Relaxed structures: GaB2As3

The amount of C in GaB2As3 was varied, by putting it in place of one B atom in cells of 30 and 12 atoms. In each cell the atoms and the lattice relaxed.

C substituting for B in GaB2As3 (Imm2), 10% C, relaxed in r2SCAN (VASP):
30
Lattice="5.3626 5.3588 2.5483 -5.3708 5.3645 2.5536 0.0013 -7.1497 5.1036" pbc="T T T"
Ga -0.001 1.789 1.285
As -1.993 1.77 2.686
As 1.97 1.787 2.676
As -1.975 5.359 2.653
As 1.988 5.357 2.679
B 1.832 0.01 3.836
B -1.86 3.572 3.825
B 1.835 3.571 3.835
B -1.865 7.148 3.821
B 1.825 7.136 3.841
B -1.835 -0.014 3.85
As 0.003 -3.572 4.833
As 0.005 0.007 4.839
As -0.011 3.579 4.816
As -0.017 7.129 4.819
As -3.397 0.019 5.235
As 3.378 0.009 5.234
As -3.399 3.58 5.229
As 3.389 3.574 5.226
C -3.518 -1.787 6.394
Ga 0.015 -1.784 6.38
B 3.541 -1.783 6.374
B -3.536 1.798 6.39
Ga -0.008 1.802 6.392
B 3.529 1.797 6.396
Ga -0.015 5.349 6.394
Ga -0.001 8.923 6.373
As -1.986 1.795 7.778
As 1.972 1.77 7.789
As 0.022 3.574 9.925

C substituting for B in GaB2As3 (Imm2), 10% C, relaxed in PBE (GPAW):
30
Lattice="5.416 5.4036 2.5788 -5.4169 5.4023 2.5835 -0.0031 -7.2026 5.1595" pbc="T T T"
Ga -0.002 1.801 1.303
As -2.027 1.783 2.728
As 2.004 1.803 2.717
As -2.001 5.401 2.695
As 2.031 5.4 2.723
B -1.855 -0.016 3.892
B 1.852 0.012 3.88
B -1.879 3.599 3.869
B 1.859 3.6 3.878
B -1.88 7.202 3.868
B 1.85 7.192 3.887
As -0.009 3.609 4.845
As 0 -3.599 4.864
As 0.005 0.008 4.871
As -0.012 7.184 4.854
As -3.411 0.017 5.303
As 3.391 0.013 5.306
As -3.412 3.607 5.3
As 3.407 3.604 5.296
B 3.568 -1.793 6.445
C -3.546 -1.8 6.464
Ga 0.021 -1.797 6.455
B -3.564 1.81 6.463
Ga -0.01 1.82 6.465
B 3.56 1.815 6.469
Ga -0.014 5.391 6.472
Ga 0.005 8.991 6.452
As -2.019 1.809 7.877
As 2.005 1.789 7.885
As 0.025 3.602 10.013

C substituting for B in GaB2As3 (Imm2), 25% C, relaxed in r2SCAN (VASP):
12
Lattice="5.3232 1.828 -2.5232 5.3163 -1.8274 2.5092 0.0065 -3.6505 -5.029" pbc="T T T"
As 3.349 -3.664 -4.893
As 7.275 -3.699 -4.856
B 3.504 -1.815 -3.801
C 7.161 -1.807 -3.798
As 5.371 -1.804 -2.809
As 1.974 -1.776 -2.365
As 8.666 -1.809 -2.428
Ga 5.34 -3.649 -1.297
B 1.813 -0.013 -1.257
Ga 5.328 -0.003 -1.241
B 8.785 -0.007 -1.25
As 5.305 -1.853 2.25

C substituting for B in GaB2As3 (Imm2), 25% C, relaxed in PBE (GPAW):
12
Lattice="5.3757 1.8432 -2.5584 5.3658 -1.8399 2.5402 0.0075 -3.6718 -5.0906" pbc="T T T"
As 3.367 -3.683 -4.946
As 7.361 -3.712 -4.912
B 3.535 -1.824 -3.848
C 7.235 -1.82 -3.844
As 5.42 -1.816 -2.865
As 2.012 -1.788 -2.387
As 8.737 -1.82 -2.443
Ga 5.39 -3.673 -1.308
B 1.835 -0.009 -1.275
Ga 5.377 0.001 -1.258
B 8.866 -0.002 -1.271
As 5.355 -1.866 2.251
